Relaxed structures: MgBr2

The amount of In in strained MgBr2 was varied, by putting it in place of one Mg atom in cells of 27 and 12 atoms. In each cell the atoms and the lattice normal to the strained plane relaxed.

MgBr2 (P-3m1), under -0.5% of biaxial strain in the (0001) plane, relaxed in PBE+D3(BJ) (VASP):
{"group": "P-3m1", "cell": {"a": 3.795, "c": 6.29}, "sites": [["Br", "2d", "1/3", "2/3", 0.2412], ["Mg", "1a", 0, 0, 0]]}

In substituting for Mg in MgBr2 (P-3m1), under -0.5% of biaxial strain in the (0001) plane, 11.1% In, spin-polarized, relaxed in PBE+D3(BJ) (VASP):
{"group": "R-3m", "cell": {"a": 11.385, "c": 19.029}, "sites": [["Br", "18h", 0.0945, 0.5472, 0.5822], ["Br", "18h", 0.1107, 0.5554, 0.253], ["Br", "18h", 0.1108, 0.2216, 0.2536], ["In", "3a", 0, 0, 0], ["Mg", "6c", 0, 0, 0.334], ["Mg", "18f", 0, 0.3353, 0]]}

In substituting for Mg in MgBr2 (P-3m1), under -0.5% of biaxial strain in the (0001) plane, 25% In, relaxed in PBE+D3(BJ) (VASP):
{"group": "C2/m", "cell": {"a": 12.874, "b": 7.59, "c": 9.151, "beta": 134.09}, "sites": [["Br", "4i", 0.0487, 0.5, 0.3352], ["Br", "4i", 0.0551, 0, 0.3582], ["Br", "8j", 0.2129, 0.2666, 0.1751], ["In", "2a", 0, 0, 0], ["Mg", "2b", 0, 0.5, 0], ["Mg", "4f", 0.25, 0.25, 0.5]]}
